Relaxed structures: Ba2MgSbO6

One point defect at a time was put into Ba2MgSbO6: O interstitial; Sb interstitial; N interstitial. The perfect cell has 30 atoms. Its lattice was held, and the atoms relaxed.

Ba2MgSbO6 (Fm-3m), relaxed in PBEsol:
{"group": "Fm-3m", "cell": {"a": 8.16}, "sites": [["Ba", "8c", 0.25, 0.25, 0.25], ["Mg", "4a", 0, 0, 0], ["O", "24e", 0, 0, 0.2559], ["Sb", "4b", 0, 0, 0.5]]}

A neutral O interstitial in Ba2MgSbO6 (Fm-3m), 30-atom cell, relaxed in r2SCAN:
31
Lattice="0 -4.0969 -4.0969 0 -4.0969 4.0969 -12.2908 0 -4.0969" pbc="T T T"
O -8.267 -4.166 -6.221
Sb -4.135 -4.146 -4.277
O -2.14 -4.104 -4.195
O -8.28 -6.24 -4.118
O -10.34 -4.101 -4.132
Mg -8.273 -4.138 -4.097
O -8.272 -2.035 -4.12
O -6.094 -4.124 -4.039
O -3.783 -3.783 -2.288
Ba -6.379 -6.271 -2.085
Ba -10.301 -6.157 -2.078
Ba -1.997 -6.115 -2.061
Ba -10.299 -2.064 -2.068
Ba -6.273 -2.095 -2.079
Ba -1.917 -1.965 -2.075
O -8.254 -4.138 -2.007
O -0.053 -4.088 -2.019
O -4.616 -4.504 -1.532
O -4.103 -6.253 -0.028
O -0.038 -6.071 -0.021
O -10.263 -4.119 -0.015
Sb -8.303 -4.14 -0.029
O -2.017 -4.071 -0.014
Sb -0.026 -4.078 -0.032
O -0.028 -2.091 -0.031
O -6.319 -4.12 0.074
O -4.123 -1.977 0.112
Mg -4.037 -4 0.22
O -4.192 -4.22 2.048
O -0.018 -4.063 1.96
Mg -0.022 -4.085 4.075

A neutral O interstitial in Ba2MgSbO6 (Fm-3m), 30-atom cell, relaxed in PBEsol:
31
Lattice="0 -4.08 -4.08 0 -4.08 4.08 -12.24 0 -4.08" pbc="T T T"
O -8.236 -4.137 -6.186
Sb -4.123 -4.148 -4.267
O -2.124 -4.096 -4.161
O -8.243 -6.2 -4.11
O -10.283 -4.079 -4.11
Mg -8.231 -4.118 -4.086
O -8.236 -2.032 -4.094
O -6.088 -4.103 -4.043
O -3.805 -3.682 -2.279
Ba -6.35 -6.233 -2.074
Ba -10.251 -6.127 -2.069
Ba -10.256 -2.05 -2.06
Ba -6.278 -2.086 -2.082
Ba -1.881 -1.959 -2.07
Ba -1.973 -6.075 -2.048
O -8.209 -4.129 -2.009
O -0.042 -4.077 -2.02
O -4.635 -4.418 -1.534
O -4.084 -6.229 -0.167
Mg -0.02 -8.143 -0.022
O -0.032 -6.052 -0.01
O -10.227 -4.096 -0.019
Sb -8.265 -4.117 -0.028
Sb -0.022 -4.056 -0.031
O -2.017 -4.048 -0.024
O -0.021 -2.066 -0.04
O -6.274 -4.1 0.097
Mg -4.026 -3.989 0.234
O -4.118 -1.977 0.256
O -4.158 -4.421 2.033
O -0.02 -4.031 1.964

A neutral Sb interstitial in Ba2MgSbO6 (Fm-3m), 30-atom cell, relaxed in r2SCAN:
31
Lattice="0 -4.0969 -4.0969 0 -4.0969 4.0969 -12.2908 0 -4.0969" pbc="T T T"
Sb -8.435 -3.625 -4.524
O -10.372 -3.837 -4.29
O -12.276 -5.982 -4.164
O -2.065 -4.058 -4.083
Sb -3.978 -4.211 -3.968
O -5.986 -4.356 -3.915
O -8.174 -1.845 -3.727
Mg -7.446 -5.642 -3.351
O -8.24 -7.277 -2.384
Ba -10.646 -5.982 -2.199
O -8.267 -4.535 -2.066
Ba -10.546 -1.963 -2.138
Ba -1.992 -6.15 -2
O -4.027 -4.135 -1.982
O -0.091 -4.033 -2.041
Ba -5.938 -2.114 -2.034
Ba -2.083 -2.021 -2.047
Ba -5.571 -6.213 -1.694
O -8.36 -2.177 -0.754
Sb -8.301 -4.05 -0.206
Sb -0.164 -3.998 -0.076
O -0.123 -2.034 -0.086
Mg -0.073 -8.151 -0.029
O -10.238 -4.124 -0.03
O -2.063 -4.134 0.042
O -6.323 -3.907 0.033
Mg -4.016 -4.058 0.106
O -4.083 -6.27 0.155
O -3.987 -2.067 0.157
O -0.003 -3.977 1.908
O -4.105 -4.175 2.221

A neutral Sb interstitial in Ba2MgSbO6 (Fm-3m), 30-atom cell, relaxed in PBEsol:
31
Lattice="0 -4.08 -4.08 0 -4.08 4.08 -12.24 0 -4.08" pbc="T T T"
Sb -8.365 -3.688 -4.465
O -12.213 -5.976 -4.151
O -10.331 -3.824 -4.217
O -2.06 -3.995 -4.046
O -5.992 -4.321 -3.931
Sb -3.972 -4.161 -3.943
O -8.039 -1.863 -3.713
Mg -7.344 -5.797 -3.381
O -8.261 -7.338 -2.381
Ba -10.589 -5.98 -2.189
Ba -10.525 -1.944 -2.156
O -8.144 -4.595 -2.101
Ba -1.982 -6.104 -1.992
O -4.044 -4.073 -1.951
O -0.073 -4.014 -2.045
Ba -5.908 -2.065 -2.022
Ba -2.069 -1.997 -2.03
Ba -5.549 -6.116 -1.626
O -8.39 -2.178 -0.791
Sb -8.286 -4.074 -0.24
O -10.22 -4.189 -0.103
Sb -0.159 -3.986 -0.07
O -0.152 -2.017 -0.087
Mg -0.075 -8.109 -0.048
O -2.065 -4.134 0.025
Mg -4.007 -3.999 0.133
O -6.306 -3.727 0.056
O -4.076 -6.188 0.189
O -3.962 -2.029 0.184
O -0.028 -3.966 1.918
O -4.092 -4.111 2.213

A neutral N interstitial in Ba2MgSbO6 (Fm-3m), 30-atom cell, relaxed in r2SCAN:
31
Lattice="0 -4.0969 -4.0969 0 -4.0969 4.0969 -12.2908 0 -4.0969" pbc="T T T"
O -8.173 -4.096 -6.203
O -12.226 -4.098 -5.897
Mg -7.778 -4.091 -4.393
O -8.178 -6.248 -4.275
O -8.179 -1.945 -4.274
Sb -4.001 -4.097 -4.078
O -2.017 -4.097 -4.065
Mg -0.004 -4.097 -4.077
O -12.169 -6.025 -3.96
O -5.965 -4.096 -4.024
O -12.168 -2.171 -3.959
O -9.791 -4.097 -3.881
N -9.513 -4.101 -2.654
O -8.277 -4.095 -2.398
Ba -5.951 -6.133 -2.07
O -4.023 -4.097 -2.084
Ba -5.952 -2.059 -2.069
Ba -2.131 -6.125 -1.99
O -12.226 -4.098 -2.026
Ba -2.131 -2.069 -1.989
Ba -10.401 -6.348 -1.847
Ba -10.4 -1.848 -1.847
O -6.243 -4.097 -0.153
O -4.043 -6.202 0.014
O -10.155 -4.097 0.048
Mg -4.11 -4.097 0.013
O -4.044 -1.991 0.013
Sb -8.181 -4.096 0.105
O -2.096 -4.097 0.088
Sb -0.224 -4.098 0.162
O -4.096 -4.097 2.122

A neutral N interstitial in Ba2MgSbO6 (Fm-3m), 30-atom cell, relaxed in PBEsol:
31
Lattice="0 -4.08 -4.08 0 -4.08 4.08 -12.24 0 -4.08" pbc="T T T"
Mg -12.235 -4.08 -8.13
O -8.135 -4.085 -6.182
O -12.17 -4.079 -5.889
Mg -7.754 -4.08 -4.37
O -8.145 -6.207 -4.272
O -8.145 -1.953 -4.278
Sb -3.982 -4.08 -4.056
O -1.999 -4.08 -4.053
O -5.945 -4.08 -3.971
O -12.105 -6.011 -3.945
O -9.775 -4.08 -3.87
O -12.104 -2.148 -3.944
N -9.505 -4.079 -2.633
O -8.262 -4.079 -2.377
Ba -5.921 -6.11 -2.059
O -3.989 -4.08 -2.061
Ba -5.921 -2.05 -2.059
Ba -2.12 -6.102 -1.979
O -12.174 -4.08 -2.004
Ba -2.12 -2.057 -1.979
Ba -10.357 -6.322 -1.84
Ba -10.358 -1.837 -1.838
O -6.207 -4.08 -0.181
O -4.024 -6.166 0.014
Mg -4.096 -4.08 0.012
O -4.025 -1.994 0.014
O -10.124 -4.08 0.051
Sb -8.149 -4.081 0.088
O -2.089 -4.08 0.09
Sb -0.21 -4.08 0.163
O -4.093 -4.08 2.106
